Relaxed structures: Ag6Al

The outermost plane of Ag on both faces of a (101) film of Ag6Al was replaced by Cu, Zn or Au. The film has 21 atoms in its cell. They relaxed, at the in-plane lattice that an earlier step gave it.

A (101) film of Ag6Al, about 9 Å thick ({771} on the underlying cubic axes), relaxed in PBEsol:
21
Lattice="2.9175 0 0 -1.4588 13.5912 0 0 0 21.3171" pbc="T T F"
Ag 1.459 1.617 6.67
Ag 1.459 5.451 7.06
Ag 1.459 9.439 7.421
Al 1.459 13.29 7.651
Ag 0 3.409 8.247
Ag 0 7.327 8.539
Ag 0 11.403 8.821
Ag 1.459 1.301 9.564
Ag 1.459 5.242 9.888
Ag 1.459 9.187 10.183
Al 1.459 12.965 10.659
Ag 0 3.152 11.134
Ag 0 7.096 11.429
Ag 0 11.038 11.754
Ag 1.459 0.936 12.496
Ag 1.459 5.012 12.778
Ag 1.459 8.93 13.07
Al 1.459 12.64 13.666
Ag 0 2.9 13.896
Ag 0 6.888 14.257
Ag 0 10.722 14.648

A (101) film of Ag6Al, about 9 Å thick ({771} on the underlying cubic axes), relaxed in r2SCAN:
21
Lattice="2.9175 0 0 -1.4588 13.5912 0 0 0 21.3171" pbc="T T F"
Ag 1.459 1.613 6.574
Ag 1.459 5.454 6.926
Ag 1.459 9.459 7.329
Al 1.459 13.3 7.622
Ag 0 3.421 8.182
Ag 0 7.325 8.452
Ag 0 11.406 8.803
Ag 1.459 1.315 9.54
Ag 1.459 5.253 9.86
Ag 1.459 9.169 10.157
Al 1.459 12.965 10.659
Ag 0 3.17 11.16
Ag 0 7.086 11.457
Ag 0 11.024 11.777
Ag 1.459 0.933 12.514
Ag 1.459 5.014 12.865
Ag 1.459 8.918 13.135
Al 1.459 12.63 13.695
Ag 0 2.88 13.989
Ag 0 6.885 14.391
Ag 0 10.726 14.744

A (101) film of Ag6Al, about 9 Å thick ({771} on the underlying cubic axes), with Cu for the outermost Ag, relaxed in PBEsol:
21
Lattice="2.9175 0 0 -1.4588 13.5912 0 0 0 20.9781" pbc="T T F"
Cu 1.459 1.595 6.787
Ag 1.459 5.435 6.91
Ag 1.459 9.446 7.246
Al 1.459 13.366 7.477
Ag 0 3.368 8.055
Ag 0 7.323 8.366
Ag 0 11.438 8.616
Ag 1.459 1.314 9.446
Ag 1.459 5.231 9.718
Ag 1.459 9.181 9.992
Al 1.459 12.965 10.489
Ag 0 3.158 10.986
Ag 0 7.108 11.261
Ag 0 11.025 11.532
Ag 1.459 0.901 12.362
Ag 1.459 5.016 12.612
Ag 1.459 8.971 12.923
Al 1.459 12.564 13.501
Ag 0 2.893 13.732
Ag 0 6.904 14.068
Cu 0 10.743 14.191

A (101) film of Ag6Al, about 9 Å thick ({771} on the underlying cubic axes), with Cu for the outermost Ag, relaxed in r2SCAN:
21
Lattice="2.9175 0 0 -1.4588 13.5912 0 0 0 20.9781" pbc="T T F"
Cu 1.459 1.567 6.731
Ag 1.459 5.442 6.779
Ag 1.459 9.47 7.157
Al 1.459 13.349 7.44
Ag 0 3.377 7.98
Ag 0 7.325 8.279
Ag 0 11.434 8.61
Ag 1.459 1.329 9.424
Ag 1.459 5.244 9.682
Ag 1.459 9.157 9.969
Al 1.459 12.965 10.489
Ag 0 3.182 11.009
Ag 0 7.095 11.296
Ag 0 11.01 11.554
Ag 1.459 0.905 12.368
Ag 1.459 5.014 12.699
Ag 1.459 8.962 12.998
Al 1.459 12.581 13.538
Ag 0 2.869 13.821
Ag 0 6.897 14.199
Cu 0 10.772 14.247

A (101) film of Ag6Al, about 9 Å thick ({771} on the underlying cubic axes), with Zn for the outermost Ag, relaxed in PBEsol:
21
Lattice="2.9175 0 0 -1.4588 13.5912 0 0 0 20.9781" pbc="T T F"
Zn 1.459 1.729 6.596
Ag 1.459 5.503 6.892
Ag 1.459 9.45 7.255
Al 1.459 13.295 7.472
Ag 0 3.407 8.003
Ag 0 7.349 8.389
Ag 0 11.396 8.681
Ag 1.459 1.303 9.374
Ag 1.459 5.242 9.701
Ag 1.459 9.182 10.044
Al 1.459 12.965 10.489
Ag 0 3.157 10.934
Ag 0 7.097 11.277
Ag 0 11.035 11.604
Ag 1.459 0.943 12.297
Ag 1.459 4.99 12.589
Ag 1.459 8.932 12.975
Al 1.459 12.636 13.506
Ag 0 2.889 13.723
Ag 0 6.836 14.086
Zn 0 10.61 14.382

A (101) film of Ag6Al, about 9 Å thick ({771} on the underlying cubic axes), with Zn for the outermost Ag, relaxed in r2SCAN:
21
Lattice="2.9175 0 0 -1.4588 13.5912 0 0 0 20.9781" pbc="T T F"
Zn 1.459 1.712 6.517
Ag 1.459 5.514 6.788
Ag 1.459 9.475 7.179
Al 1.459 13.319 7.442
Ag 0 3.409 7.933
Ag 0 7.355 8.328
Ag 0 11.415 8.66
Ag 1.459 1.313 9.356
Ag 1.459 5.243 9.672
Ag 1.459 9.175 10.025
Al 1.459 12.965 10.489
Ag 0 3.164 10.953
Ag 0 7.096 11.306
Ag 0 11.026 11.623
Ag 1.459 0.924 12.318
Ag 1.459 4.984 12.65
Ag 1.459 8.93 13.045
Al 1.459 12.611 13.536
Ag 0 2.864 13.799
Ag 0 6.825 14.19
Zn 0 10.627 14.461

A (101) film of Ag6Al, about 9 Å thick ({771} on the underlying cubic axes), with Au for the outermost Ag, relaxed in PBEsol:
21
Lattice="2.9175 0 0 -1.4588 13.5912 0 0 0 20.9781" pbc="T T F"
Au 1.459 1.509 6.557
Ag 1.459 5.458 6.883
Ag 1.459 9.405 7.226
Al 1.459 13.266 7.475
Ag 0 3.402 8.059
Ag 0 7.314 8.37
Ag 0 11.378 8.622
Ag 1.459 1.314 9.456
Ag 1.459 5.238 9.711
Ag 1.459 9.165 9.997
Al 1.459 12.965 10.489
Ag 0 3.174 10.981
Ag 0 7.101 11.267
Ag 0 11.025 11.522
Ag 1.459 0.96 12.356
Ag 1.459 5.025 12.608
Ag 1.459 8.937 12.919
Al 1.459 12.664 13.503
Ag 0 2.934 13.752
Ag 0 6.881 14.095
Au 0 10.83 14.421

A (101) film of Ag6Al, about 9 Å thick ({771} on the underlying cubic axes), with Au for the outermost Ag, relaxed in r2SCAN:
21
Lattice="2.9175 0 0 -1.4588 13.5912 0 0 0 20.9781" pbc="T T F"
Au 1.459 1.485 6.475
Ag 1.459 5.456 6.744
Ag 1.459 9.423 7.123
Al 1.459 13.278 7.458
Ag 0 3.413 7.993
Ag 0 7.309 8.272
Ag 0 11.375 8.598
Ag 1.459 1.336 9.448
Ag 1.459 5.25 9.68
Ag 1.459 9.136 9.962
Al 1.459 12.965 10.489
Ag 0 3.203 11.016
Ag 0 7.088 11.299
Ag 0 11.003 11.531
Ag 1.459 0.964 12.38
Ag 1.459 5.029 12.706
Ag 1.459 8.926 12.985
Al 1.459 12.652 13.52
Ag 0 2.916 13.856
Ag 0 6.883 14.234
Au 0 10.854 14.503
